Orthorhombic Cs2PtI3F3 from first principles

This crystal was built from Cs2PtF6 (Fm-3m) by replacing 50% of the F by Cl in an ordered pattern, then replacing Cl by I.

How was it computed?
Our DFT code relaxed the cell in r2SCAN, with our DFT code's soft PAW datasets, plane waves to 500 eV, Gaussian smearing of 0.02 eV. That geometry also served for the hybrid PBE0 (VASP). A copy was also relaxed with PBEsol (our DFT code).

Computing times, on virtual CPUs of a shared Intel Xeon (Granite Rapids) server
Method | k-points | One run
r2SCAN (our DFT code) | 5×5×5 | 2.4 min on 2 CPUs
r2SCAN (VASP) | 5×5×5 | not given
PBEsol (our DFT code) | 5×5×5 | 2.9 min on 1 CPU
r2SCAN+D3(BJ)+SOC (our DFT code) | 5×5×5 | 9 min on 2 CPUs
PBE0 (VASP) | 3×3×3 | not given
One run is the wall time to compute the 9-atom cell from scratch, at fixed geometry with those k-points, plus any analysis of its bands, orbitals and charges, which differs between methods.

The cell's proportions changed by 25% as it relaxed. A machine-learned potential finds that this structure, once disturbed, distorts and gains at least 32 meV per atom. The PBE0 k-mesh misses a band edge, which was reached by a step of 0.08 eV along the r2SCAN bands. Spin-orbit coupling is left out of the properties listed below, though the crystal holds I and Pt. The formation energy's elemental references include the I2 molecule.

Where are the atoms?
{"space_group": "Fmm2 (No. 42)", "abc_angstrom": [9.167, 11.349, 11.877], "angles": [90, 90, 90], "sites": [["F", "8c", 0, 0.1736, 0.0277], ["I", "8d", 0.2931, 0, 0.0059], ["F", "4a", 0, 0, 0.1886], ["I", "4a", 0, 0, 0.7999], ["Cs", "8b", 0.25, 0.25, 0.2126], ["Pt", "4a", 0, 0, 0.0191]]}

What does the calculation predict?
Method | Band gap (eV) | Formation energy (eV/atom) | Volume per atom (Å³) | Highest TO phonon at Γ (cm⁻¹)
r2SCAN | 0.73 | −1.666 | 34.32 | n/a
PBE0 | 1.96 | n/a | n/a | n/a
PBEsol | 0.28 | −1.532 | 32.52 | 529

In r2SCAN the gap is indirect; the valence edge is mainly I p; the conduction edge is mainly I p and Pt d.

What is known of its stability?
At 0 K, PBEsol finds it unstable, with imaginary vibration at the zone centre (down to 32i cm⁻¹).